Li2AgIn2 (R3m)

This crystal was built from Li3In2 (R-3m) by replacing 33.3% of the Li by Ag in an ordered pattern.

r2SCAN: meta-GGA DFT (our DFT code), gave the structure
PBE: plane-wave DFT (our DFT code), relaxed for itself
PET-MAD-S 1.6: machine-learned potential, relaxed for itself

Computing times, on virtual CPUs of a shared Intel Xeon (Granite Rapids) server
Method | k-points | One run
r2SCAN (our DFT code) | 10×10×10 | 2.9 min on 1 CPU
r2SCAN (VASP) | 10×10×10 | not given
PBE (our DFT code) | 10×10×10 | 92 s on 1 CPU
PET-MAD-S 1.6 | n/a | under 1 s on 1 CPU
One run is the wall time to compute the 5-atom cell from scratch, at fixed geometry with those k-points, plus any analysis of its bands, orbitals and charges, which differs between methods.

The density of states is a broadened average over interpolated bands, and can be 20% or more from the value at the Fermi level itself.

The crystal is trigonal (R3m). Its primitive cell in extended XYZ format, in Å:
5
Lattice="2.3693 1.3679 4.8913 -2.3693 1.3679 4.8913 0 -2.7358 4.8913" pbc="T T T"
Ag 0 0 8.842
Li 0 0 5.94
Li 0 0 14.601
In 0 0 3.024
In 0 0 11.615

Formation energy (eV/atom): r2SCAN gives −0.283, PBE gives −0.248, PET-MAD-S 1.6 gives −0.281
Volume per atom (Å³): r2SCAN gives 19.02, PBE gives 19.68, PET-MAD-S 1.6 gives 18.90
Bulk modulus (GPa): PET-MAD-S 1.6 gives 47
Density of states within 0.4 eV of E_F (states/eV per atom): r2SCAN gives 0.21, PBE gives 0.24

It has no band gap in r2SCAN.

At 0 K, PET-MAD-S 1.6 finds a vibration that is very soft or unstable.